Crystal record: CAl4F6O (R3m)

This crystal was modelled from CB4Cl6O (R3m) by replacing B by Al, then replacing Cl by F.

Structure relaxed by rVV10 in our DFT code. Also run on that structure: mBEEF (VASP). Relaxed separately: the hybrid HSE06+D3(BJ) (VASP).

Computing times, on virtual CPUs of a shared AMD EPYC server
Method | k-points | One run
rVV10 (our DFT code) | 6×6×6 | 29 s on 1 CPU
mBEEF (VASP) | 6×6×6 | not given
HSEsol (VASP) | 3×3×3 | not given
HSE06+D3(BJ) (VASP) | 3×3×3 | not given
One run is the wall time to compute the 12-atom cell from scratch, at fixed geometry with those k-points, plus any analysis of its bands, orbitals and charges, which differs between methods. Semilocal runs correct the energies, forces and stresses of HSEsol (VASP) and HSE06+D3(BJ) (VASP) for a coarse k-mesh, and a single run's time leaves them out.

A machine-learned potential finds that this structure, once disturbed, distorts and gains at least 186 meV per atom. The formation energy's elemental references include diamond-cubic C. HSE06+D3(BJ) (VASP): In tests on layered crystals, this functional made a layer's own lattice about 1% too small, and put the layers about 3% too close. mBEEF is a meta-GGA that was fitted to molecules, solids and adsorption together. mBEEF typically makes a semiconductor's gap 0.5 eV too narrow. The HSE06+D3(BJ) k-mesh is coarse, which can put its gap about 0.05 eV off.

The crystal is trigonal (R3m). Its primitive cell in extended XYZ format, in Å:
12
Lattice="5.672 3.2747 2.0006 -5.672 3.2747 2.0006 0 -6.5494 2.0006" pbc="T T T"
Al -3.508 -2.025 2.747
Al 0 4.051 2.747
Al 0 0 4.828
Al 3.508 -2.025 2.747
C 0 0 2.792
O 0 0 1.646
F 2.987 1.725 3.357
F -2.625 -1.515 4.115
F 0 3.031 4.115
F 2.625 -1.515 4.115
F -2.987 1.725 3.357
F 0 -3.449 3.357

At 0 K, rVV10 finds it unstable, with imaginary vibration at the zone centre (down to 144i cm⁻¹).

Band gap (eV): rVV10 gives 2.49, HSE06+D3(BJ) gives 3.61, mBEEF gives 2.83
Formation energy (eV/atom): rVV10 gives −2.134, HSE06+D3(BJ) gives −2.007
Volume per atom (Å³): rVV10 gives 18.58, HSE06+D3(BJ) gives 18.41
Harmonic-mean hole mass (m_e): rVV10 gives 1.01, mBEEF gives 1.10

In rVV10 the gap is direct; the valence edge is mainly Al p and Al s; the conduction edge is mainly C p and O p. Local-orbital LDA in the program CP2K has no result, as its relaxation didn't settle in 14 steps. r2SCAN+D3(BJ) in the program VASP has no result, as its relaxation didn't settle in 14 steps.